Computed properties of In2B2N3As (R3m)

This crystal was modelled from Ga2B2N3P (R3m; itself made from BN by substitution) by replacing P by As, then replacing Ga by In.

Method
r2SCAN: meta-GGA DFT (VASP), gave the structure
PET-OMAD-S: machine-learned potential, relaxed for itself

Computing times, on virtual CPUs of a shared Intel Xeon server
Method | k-points | One run
r2SCAN (VASP) | 14×14×14 | 4.6 min on 4 CPUs
TASK (VASP) | 14×14×14 | 42 min on 2 CPUs
HSE06 (VASP) | 5×5×5 | 22 min on 16 CPUs
PET-OMAD-S | n/a | under 1 s on 1 CPU
One run is the wall time to compute the 8-atom cell from scratch, at fixed geometry with those k-points, plus any analysis of its bands, orbitals and charges, which differs between methods. Semilocal runs correct the energies, forces and stresses of HSE06 (VASP) for a coarse k-mesh, and a single run's time leaves them out.

A machine-learned potential finds that this structure, once disturbed, distorts and gains at least 216 meV per atom.

Properties
Property | r2SCAN | PET-OMAD-S
Formation energy (eV/atom) | −0.008 | 0.034
Volume per atom (Å³) | 12.91 | 12.72

It has no band gap in r2SCAN. It has none in HSE06 either.

Stability
At 0 K, PET-OMAD-S finds it unstable, with imaginary vibration at the zone centre (down to 178i cm⁻¹).

Structure
data_In2B2N3As
_symmetry_space_group_name_H-M 'R3m'
_symmetry_Int_Tables_number 160
_cell_length_a 3.314
_cell_length_b 3.314
_cell_length_c 32.583
_cell_angle_alpha 90
_cell_angle_beta 90
_cell_angle_gamma 120
loop_
_atom_site_label
_atom_site_fract_x
_atom_site_fract_y
_atom_site_fract_z
B1 0 0 0.9994
B2 0 0 0.7308
N1 0 0 0.684
N2 0 0 0.1968
N3 0 0 0.9552
As1 0 0 0.4213
In1 0 0 0.5014
In2 0 0 0.2611